Relaxed structures: TaNb3B4

A uniaxial stress strained TaNb3B4 along [110]. Positive strain is tensile. The atoms and the rest of the lattice relaxed, so that the only stress is the imposed one.

TaNb3B4 (Pm-3m), relaxed in SG4 (VASP):
{"group": "Pm-3m", "cell": {"a": 4.569}, "sites": [["B", "1a", 0, 0, 0], ["B", "3c", 0, 0.5, 0.5], ["Nb", "3d", 0, 0, 0.5], ["Ta", "1b", 0.5, 0.5, 0.5]]}

TaNb3B4 (Pm-3m), relaxed in r2SCAN+D3(BJ) (our DFT code):
{"group": "Pm-3m", "cell": {"a": 4.583}, "sites": [["B", "1a", 0, 0, 0], ["B", "3c", 0, 0.5, 0.5], ["Nb", "3d", 0, 0, 0.5], ["Ta", "1b", 0.5, 0.5, 0.5]]}

TaNb3B4 (Pm-3m), -1.6% uniaxial strain along [110], relaxed in r2SCAN (our DFT code):
{"group": "Cmmm", "cell": {"a": 6.404, "b": 6.552, "c": 4.611}, "sites": [["B", "2a", 0, 0, 0], ["B", "2b", 0, 0.5, 0], ["B", "4f", 0.25, 0.25, 0.5], ["Nb", "2c", 0, 0.5, 0.5], ["Nb", "4e", 0.25, 0.25, 0], ["Ta", "2d", 0, 0, 0.5]]}

TaNb3B4 (Pm-3m), -1.6% uniaxial strain along [110], relaxed in PBEsol (our DFT code):
{"group": "Cmmm", "cell": {"a": 6.362, "b": 6.513, "c": 4.578}, "sites": [["B", "2a", 0, 0, 0], ["B", "2b", 0, 0.5, 0], ["B", "4f", 0.25, 0.25, 0.5], ["Nb", "2c", 0, 0.5, 0.5], ["Nb", "4e", 0.25, 0.25, 0], ["Ta", "2d", 0, 0, 0.5]]}

TaNb3B4 (Pm-3m), -1.6% uniaxial strain along [110], relaxed in SG4 (VASP):
{"group": "Cmmm", "cell": {"a": 6.358, "b": 6.509, "c": 4.575}, "sites": [["B", "2a", 0, 0, 0], ["B", "2b", 0, 0.5, 0], ["B", "4f", 0.25, 0.25, 0.5], ["Nb", "2c", 0, 0.5, 0.5], ["Nb", "4e", 0.25, 0.25, 0], ["Ta", "2d", 0, 0, 0.5]]}

TaNb3B4 (Pm-3m), -1.6% uniaxial strain along [110], relaxed in r2SCAN+D3(BJ) (our DFT code):
{"group": "Cmmm", "cell": {"a": 6.378, "b": 6.526, "c": 4.591}, "sites": [["B", "2a", 0, 0, 0], ["B", "2b", 0, 0.5, 0], ["B", "4f", 0.25, 0.25, 0.5], ["Nb", "2c", 0, 0.5, 0.5], ["Nb", "4e", 0.25, 0.25, 0], ["Ta", "2d", 0, 0, 0.5]]}

TaNb3B4 (Pm-3m), -1.6% uniaxial strain along [110], relaxed in HSE06 (our DFT code):
{"group": "Cmmm", "cell": {"a": 6.38, "b": 6.528, "c": 4.591}, "sites": [["B", "2a", 0, 0, 0], ["B", "2b", 0, 0.5, 0], ["B", "4f", 0.25, 0.25, 0.5], ["Nb", "2c", 0, 0.5, 0.5], ["Nb", "4e", 0.25, 0.25, 0], ["Ta", "2d", 0, 0, 0.5]]}

TaNb3B4 (Pm-3m), -0.8% uniaxial strain along [110], relaxed in r2SCAN (our DFT code):
{"group": "Cmmm", "cell": {"a": 6.456, "b": 6.53, "c": 4.607}, "sites": [["B", "2a", 0, 0, 0], ["B", "2b", 0, 0.5, 0], ["B", "4f", 0.25, 0.25, 0.5], ["Nb", "2c", 0, 0.5, 0.5], ["Nb", "4e", 0.25, 0.25, 0], ["Ta", "2d", 0, 0, 0.5]]}

TaNb3B4 (Pm-3m), -0.8% uniaxial strain along [110], relaxed in PBEsol (our DFT code):
{"group": "Cmmm", "cell": {"a": 6.414, "b": 6.489, "c": 4.575}, "sites": [["B", "2a", 0, 0, 0], ["B", "2b", 0, 0.5, 0], ["B", "4f", 0.25, 0.25, 0.5], ["Nb", "2c", 0, 0.5, 0.5], ["Nb", "4e", 0.25, 0.25, 0], ["Ta", "2d", 0, 0, 0.5]]}

TaNb3B4 (Pm-3m), -0.8% uniaxial strain along [110], relaxed in SG4 (VASP):
{"group": "Cmmm", "cell": {"a": 6.41, "b": 6.485, "c": 4.572}, "sites": [["B", "2a", 0, 0, 0], ["B", "2b", 0, 0.5, 0], ["B", "4f", 0.25, 0.25, 0.5], ["Nb", "2c", 0, 0.5, 0.5], ["Nb", "4e", 0.25, 0.25, 0], ["Ta", "2d", 0, 0, 0.5]]}

TaNb3B4 (Pm-3m), -0.8% uniaxial strain along [110], relaxed in r2SCAN+D3(BJ) (our DFT code):
{"group": "Cmmm", "cell": {"a": 6.43, "b": 6.504, "c": 4.587}, "sites": [["B", "2a", 0, 0, 0], ["B", "2b", 0, 0.5, 0], ["B", "4f", 0.25, 0.25, 0.5], ["Nb", "2c", 0, 0.5, 0.5], ["Nb", "4e", 0.25, 0.25, 0], ["Ta", "2d", 0, 0, 0.5]]}

TaNb3B4 (Pm-3m), -0.8% uniaxial strain along [110], relaxed in HSE06 (our DFT code):
{"group": "Cmmm", "cell": {"a": 6.432, "b": 6.505, "c": 4.588}, "sites": [["B", "2a", 0, 0, 0], ["B", "2b", 0, 0.5, 0], ["B", "4f", 0.25, 0.25, 0.5], ["Nb", "2c", 0, 0.5, 0.5], ["Nb", "4e", 0.25, 0.25, 0], ["Ta", "2d", 0, 0, 0.5]]}

TaNb3B4 (Pm-3m), +0.8% uniaxial strain along [110], relaxed in r2SCAN (our DFT code):
{"group": "Cmmm", "cell": {"a": 6.488, "b": 6.561, "c": 4.599}, "sites": [["B", "2a", 0, 0, 0], ["B", "2b", 0, 0.5, 0], ["B", "4f", 0.25, 0.25, 0.5], ["Nb", "2c", 0, 0.5, 0.5], ["Nb", "4e", 0.25, 0.25, 0], ["Ta", "2d", 0, 0, 0.5]]}

TaNb3B4 (Pm-3m), +0.8% uniaxial strain along [110], relaxed in PBEsol (our DFT code):
{"group": "Cmmm", "cell": {"a": 6.444, "b": 6.517, "c": 4.569}, "sites": [["B", "2a", 0, 0, 0], ["B", "2b", 0, 0.5, 0], ["B", "4f", 0.25, 0.25, 0.5], ["Nb", "2c", 0, 0.5, 0.5], ["Nb", "4e", 0.25, 0.25, 0], ["Ta", "2d", 0, 0, 0.5]]}

TaNb3B4 (Pm-3m), +0.8% uniaxial strain along [110], relaxed in SG4 (VASP):
{"group": "Cmmm", "cell": {"a": 6.439, "b": 6.513, "c": 4.566}, "sites": [["B", "2a", 0, 0, 0], ["B", "2b", 0, 0.5, 0], ["B", "4f", 0.25, 0.25, 0.5], ["Nb", "2c", 0, 0.5, 0.5], ["Nb", "4e", 0.25, 0.25, 0], ["Ta", "2d", 0, 0, 0.5]]}

TaNb3B4 (Pm-3m), +0.8% uniaxial strain along [110], relaxed in r2SCAN+D3(BJ) (our DFT code):
{"group": "Cmmm", "cell": {"a": 6.461, "b": 6.534, "c": 4.58}, "sites": [["B", "2a", 0, 0, 0], ["B", "2b", 0, 0.5, 0], ["B", "4f", 0.25, 0.25, 0.5], ["Nb", "2c", 0, 0.5, 0.5], ["Nb", "4e", 0.25, 0.25, 0], ["Ta", "2d", 0, 0, 0.5]]}

TaNb3B4 (Pm-3m), +0.8% uniaxial strain along [110], relaxed in HSE06 (our DFT code):
{"group": "Cmmm", "cell": {"a": 6.463, "b": 6.535, "c": 4.58}, "sites": [["B", "2a", 0, 0, 0], ["B", "2b", 0, 0.5, 0], ["B", "4f", 0.25, 0.25, 0.5], ["Nb", "2c", 0, 0.5, 0.5], ["Nb", "4e", 0.25, 0.25, 0], ["Ta", "2d", 0, 0, 0.5]]}

TaNb3B4 (Pm-3m), +1.6% uniaxial strain along [110], relaxed in r2SCAN (our DFT code):
{"group": "Cmmm", "cell": {"a": 6.467, "b": 6.613, "c": 4.595}, "sites": [["B", "2a", 0, 0, 0], ["B", "2b", 0, 0.5, 0], ["B", "4f", 0.25, 0.25, 0.5], ["Nb", "2c", 0, 0.5, 0.5], ["Nb", "4e", 0.25, 0.25, 0], ["Ta", "2d", 0, 0, 0.5]]}

TaNb3B4 (Pm-3m), +1.6% uniaxial strain along [110], relaxed in PBEsol (our DFT code):
{"group": "Cmmm", "cell": {"a": 6.422, "b": 6.569, "c": 4.566}, "sites": [["B", "2a", 0, 0, 0], ["B", "2b", 0, 0.5, 0], ["B", "4f", 0.25, 0.25, 0.5], ["Nb", "2c", 0, 0.5, 0.5], ["Nb", "4e", 0.25, 0.25, 0], ["Ta", "2d", 0, 0, 0.5]]}

TaNb3B4 (Pm-3m), +1.6% uniaxial strain along [110], relaxed in SG4 (VASP):
{"group": "Cmmm", "cell": {"a": 6.417, "b": 6.565, "c": 4.563}, "sites": [["B", "2a", 0, 0, 0], ["B", "2b", 0, 0.5, 0], ["B", "4f", 0.25, 0.25, 0.5], ["Nb", "2c", 0, 0.5, 0.5], ["Nb", "4e", 0.25, 0.25, 0], ["Ta", "2d", 0, 0, 0.5]]}

TaNb3B4 (Pm-3m), +1.6% uniaxial strain along [110], relaxed in r2SCAN+D3(BJ) (our DFT code):
{"group": "Cmmm", "cell": {"a": 6.44, "b": 6.586, "c": 4.576}, "sites": [["B", "2a", 0, 0, 0], ["B", "2b", 0, 0.5, 0], ["B", "4f", 0.25, 0.25, 0.5], ["Nb", "2c", 0, 0.5, 0.5], ["Nb", "4e", 0.25, 0.25, 0], ["Ta", "2d", 0, 0, 0.5]]}

TaNb3B4 (Pm-3m), +1.6% uniaxial strain along [110], relaxed in HSE06 (our DFT code):
{"group": "Cmmm", "cell": {"a": 6.442, "b": 6.587, "c": 4.576}, "sites": [["B", "2a", 0, 0, 0], ["B", "2b", 0, 0.5, 0], ["B", "4f", 0.25, 0.25, 0.5], ["Nb", "2c", 0, 0.5, 0.5], ["Nb", "4e", 0.25, 0.25, 0], ["Ta", "2d", 0, 0, 0.5]]}

TaNb3B4 (Pm-3m), +1.6% uniaxial strain along [110], other dimensions held, relaxed in r2SCAN (our DFT code):
{"group": "Cmmm", "cell": {"a": 6.509, "b": 6.613, "c": 4.602}, "sites": [["B", "2a", 0, 0, 0], ["B", "2b", 0, 0.5, 0], ["B", "4f", 0.25, 0.25, 0.5], ["Nb", "2c", 0, 0.5, 0.5], ["Nb", "4e", 0.25, 0.25, 0], ["Ta", "2d", 0, 0, 0.5]]}

TaNb3B4 (Pm-3m), +1.6% uniaxial strain along [110], other dimensions held, relaxed in PBEsol (our DFT code):
{"group": "Cmmm", "cell": {"a": 6.466, "b": 6.569, "c": 4.572}, "sites": [["B", "2a", 0, 0, 0], ["B", "2b", 0, 0.5, 0], ["B", "4f", 0.25, 0.25, 0.5], ["Nb", "2c", 0, 0.5, 0.5], ["Nb", "4e", 0.25, 0.25, 0], ["Ta", "2d", 0, 0, 0.5]]}

TaNb3B4 (Pm-3m), +1.6% uniaxial strain along [110], other dimensions held, relaxed in SG4 (VASP):
{"group": "Cmmm", "cell": {"a": 6.462, "b": 6.565, "c": 4.569}, "sites": [["B", "2a", 0, 0, 0], ["B", "2b", 0, 0.5, 0], ["B", "4f", 0.25, 0.25, 0.5], ["Nb", "2c", 0, 0.5, 0.5], ["Nb", "4e", 0.25, 0.25, 0], ["Ta", "2d", 0, 0, 0.5]]}

TaNb3B4 (Pm-3m), +1.6% uniaxial strain along [110], other dimensions held, relaxed in r2SCAN+D3(BJ) (our DFT code):
{"group": "Cmmm", "cell": {"a": 6.482, "b": 6.586, "c": 4.583}, "sites": [["B", "2a", 0, 0, 0], ["B", "2b", 0, 0.5, 0], ["B", "4f", 0.25, 0.25, 0.5], ["Nb", "2c", 0, 0.5, 0.5], ["Nb", "4e", 0.25, 0.25, 0], ["Ta", "2d", 0, 0, 0.5]]}

TaNb3B4 (Pm-3m), +1.6% uniaxial strain along [110], other dimensions held, relaxed in HSE06 (our DFT code):
{"group": "Cmmm", "cell": {"a": 6.483, "b": 6.587, "c": 4.584}, "sites": [["B", "2a", 0, 0, 0], ["B", "2b", 0, 0.5, 0], ["B", "4f", 0.25, 0.25, 0.5], ["Nb", "2c", 0, 0.5, 0.5], ["Nb", "4e", 0.25, 0.25, 0], ["Ta", "2d", 0, 0, 0.5]]}
